Relaxed structures: Ge4S2SeTe

Sheets with different numbers of (001) layers were taken from layered Ge4S2SeTe, stacked as in the bulk. Indices refer to the conventional cell of the ordered crystal (Cm). Each sheet stands free in vacuum, and its atoms and in-plane lattice relaxed.

A sheet of Ge4S2SeTe (Cm), 1 layer, relaxed in rev-vdW-DF2 (Quantum ESPRESSO):
16
Lattice="5.9098 0.0138 0 -0.8181 5.8529 0 0 0 21.2846" pbc="T T F"
Ge 2.115 3.307 6.633
Ge 5.538 0.336 6.817
Se 2.941 0.063 6.881
Se 5.443 2.946 6.881
S -0.79 5.829 9.187
Te 2.462 3.007 9.311
Ge 2.475 0.235 9.4
Ge 5.208 3.384 9.4
Ge 4.6 1.151 12.134
Ge 1.245 4.063 12.186
S 1.149 1.518 12.368
S 3.751 4.516 12.368
S 4.056 1.623 14.484
Ge 1.623 1.348 14.713
Ge 3.985 4.07 14.713
Te 0.849 4.406 14.9

A sheet of Ge4S2SeTe (Cm), 2 layers, relaxed in rev-vdW-DF2 (Quantum ESPRESSO):
32
Lattice="5.9117 0.0032 0 -0.8289 5.8533 0 0 0 32.2131" pbc="T T F"
Ge 2.147 3.27 6.592
Ge 5.565 0.304 6.81
Se 2.972 0.017 6.887
Se 5.484 2.912 6.887
S -0.776 5.807 9.184
Te 2.5 2.965 9.276
Ge 2.498 0.198 9.414
Ge 5.238 3.356 9.414
Ge 1.251 4.049 12.047
Ge 4.594 1.147 12.153
S 1.131 1.533 12.405
S 3.724 4.521 12.405
S 4.043 1.625 14.519
Te 0.808 4.433 14.73
Ge 1.611 1.353 14.788
Ge 3.97 4.071 14.788
Ge 5.341 0.499 17.462
Ge 2.048 3.356 17.736
Se 2.789 0.115 17.88
Se 5.362 3.079 17.88
S 2.452 3.006 20.139
Te 5.726 0.165 20.168
Ge 2.543 0.567 20.42
Ge 4.88 3.259 20.42
Ge 4.507 1.222 23.096
Ge 1.124 4.158 23.051
S 1.097 1.668 23.285
S 3.586 4.536 23.285
S 0.578 4.632 25.408
Ge 1.331 1.223 25.632
Ge 4.059 4.366 25.632
Te 4.104 1.572 25.816
